Relaxed structures: CaCu2Sn2

Superlattices of CaCu2Sn2 and CaAu2Sn2 were built with (010) interfaces. Each has n planes of Cu and then n of Au, and n was varied. Each stands free: its atoms and lattice relaxed, so the two kinds of layer share one in-plane lattice. The two pure crystals are given unstrained, in the same structure.

CaCu2Sn2 (C2/m), relaxed in r2SCAN+D3(BJ):
{"group": "C2/m", "cell": {"a": 10.842, "b": 4.186, "c": 4.78, "beta": 107.7}, "sites": [["Ca", "2a", 0, 0, 0], ["Cu", "4i", 0.2387, 0.5, 0.1343], ["Sn", "4i", 0.1427, 0.5, 0.5689]]}

CaCu2Sn2 (C2/m), relaxed in HSE06:
{"group": "C2/m", "cell": {"a": 10.912, "b": 4.258, "c": 4.868, "beta": 108.05}, "sites": [["Ca", "2a", 0, 0, 0], ["Cu", "4i", 0.2366, 0.5, 0.1321], ["Sn", "4i", 0.1449, 0.5, 0.5686]]}

CaCu2Sn2 (C2/m), relaxed in HSE12s:
{"group": "C2/m", "cell": {"a": 10.922, "b": 4.276, "c": 4.881, "beta": 108.35}, "sites": [["Ca", "2a", 0, 0, 0], ["Cu", "4i", 0.2364, 0.5, 0.1321], ["Sn", "4i", 0.1449, 0.5, 0.5679]]}

CaCuAuSn2 (P2/m), 1 + 1 superlattice, relaxed in PBEsol:
{"group": "P2/m", "cell": {"a": 4.984, "b": 4.328, "c": 10.476, "beta": 97.6}, "sites": [["Au", "2m", 0.4011, 0, 0.2581], ["Ca", "1a", 0, 0, 0], ["Ca", "1h", 0.5, 0.5, 0.5], ["Cu", "2n", 0.1, 0.5, 0.2376], ["Sn", "2m", 0.068, 0, 0.639], ["Sn", "2n", 0.406, 0.5, 0.8608]]}

CaCuAuSn2 (P2/m), 1 + 1 superlattice, relaxed in r2SCAN+D3(BJ):
{"group": "P2/m", "cell": {"a": 4.961, "b": 4.33, "c": 10.523, "beta": 97.58}, "sites": [["Au", "2m", 0.4022, 0, 0.2577], ["Ca", "1a", 0, 0, 0], ["Ca", "1h", 0.5, 0.5, 0.5], ["Cu", "2n", 0.0983, 0.5, 0.2383], ["Sn", "2m", 0.0656, 0, 0.6378], ["Sn", "2n", 0.4077, 0.5, 0.8618]]}

CaCuAuSn2 (P2/m), 1 + 1 superlattice, relaxed in HSE06:
{"group": "P2/m", "cell": {"a": 5.022, "b": 4.413, "c": 10.526, "beta": 97.6}, "sites": [["Au", "2m", 0.4036, 0, 0.2581], ["Ca", "1a", 0, 0, 0], ["Ca", "1h", 0.5, 0.5, 0.5], ["Cu", "2n", 0.1033, 0.5, 0.2363], ["Sn", "2m", 0.0651, 0, 0.6399], ["Sn", "2n", 0.406, 0.5, 0.8592]]}

CaCuAuSn2 (P2/m), 1 + 1 superlattice, relaxed in HSE12s:
{"group": "P2/m", "cell": {"a": 5.022, "b": 4.424, "c": 10.527, "beta": 97.53}, "sites": [["Au", "2m", 0.4043, 0, 0.2585], ["Ca", "1a", 0, 0, 0], ["Ca", "1h", 0.5, 0.5, 0.5], ["Cu", "2n", 0.1034, 0.5, 0.2357], ["Sn", "2m", 0.0646, 0, 0.6398], ["Sn", "2n", 0.4071, 0.5, 0.8593]]}

CaCuAuSn2 (P2/c), 2 + 2 superlattice, relaxed in PBEsol:
{"group": "P2/c", "cell": {"a": 4.941, "b": 8.684, "c": 11.03, "beta": 109.11}, "sites": [["Au", "4g", 0.1599, 0.3669, 0.9976], ["Ca", "2e", 0, 0.1248, 0.75], ["Ca", "2e", 0, 0.3741, 0.25], ["Cu", "4g", 0.1274, 0.1181, 0.4824], ["Sn", "4g", 0.4254, 0.3598, 0.6116], ["Sn", "4g", 0.4459, 0.1076, 0.1105]]}

CaCuAuSn2 (P2/c), 2 + 2 superlattice, relaxed in r2SCAN+D3(BJ):
{"group": "P2/c", "cell": {"a": 4.918, "b": 8.703, "c": 11.061, "beta": 109.02}, "sites": [["Au", "4g", 0.1611, 0.3664, 0.9982], ["Ca", "2e", 0, 0.1247, 0.75], ["Ca", "2e", 0, 0.3735, 0.25], ["Cu", "4g", 0.1304, 0.1181, 0.4841], ["Sn", "4g", 0.4247, 0.3611, 0.6127], ["Sn", "4g", 0.4453, 0.108, 0.1112]]}

CaCuAuSn2 (P2/c), 2 + 2 superlattice, relaxed in HSE06:
{"group": "P2/c", "cell": {"a": 5.001, "b": 8.811, "c": 11.089, "beta": 109.02}, "sites": [["Au", "4g", 0.1552, 0.3668, 0.9938], ["Ca", "2e", 0, 0.1245, 0.75], ["Ca", "2e", 0, 0.3737, 0.25], ["Cu", "4g", 0.1292, 0.1188, 0.4831], ["Sn", "4g", 0.4251, 0.3634, 0.6109], ["Sn", "4g", 0.4427, 0.1101, 0.1088]]}

CaAu2Sn2 (C2/m), relaxed in PBEsol:
{"group": "C2/m", "cell": {"a": 10.96, "b": 4.514, "c": 5.192, "beta": 111.17}, "sites": [["Au", "4i", 0.2365, 0.5, 0.1519], ["Ca", "2a", 0, 0, 0], ["Sn", "4i", 0.1391, 0.5, 0.5645]]}

CaAu2Sn2 (C2/m), relaxed in r2SCAN+D3(BJ):
{"group": "C2/m", "cell": {"a": 10.992, "b": 4.509, "c": 5.178, "beta": 111.0}, "sites": [["Au", "4i", 0.2357, 0.5, 0.1536], ["Ca", "2a", 0, 0, 0], ["Sn", "4i", 0.1381, 0.5, 0.5659]]}

CaAu2Sn2 (C2/m), relaxed in HSE06:
{"group": "C2/m", "cell": {"a": 11.035, "b": 4.575, "c": 5.209, "beta": 110.98}, "sites": [["Au", "4i", 0.2375, 0.5, 0.1526], ["Ca", "2a", 0, 0, 0], ["Sn", "4i", 0.1397, 0.5, 0.566]]}

CaAu2Sn2 (C2/m), relaxed in HSE12s:
{"group": "C2/m", "cell": {"a": 11.037, "b": 4.579, "c": 5.206, "beta": 110.94}, "sites": [["Au", "4i", 0.2374, 0.5, 0.1525], ["Ca", "2a", 0, 0, 0], ["Sn", "4i", 0.1397, 0.5, 0.5665]]}
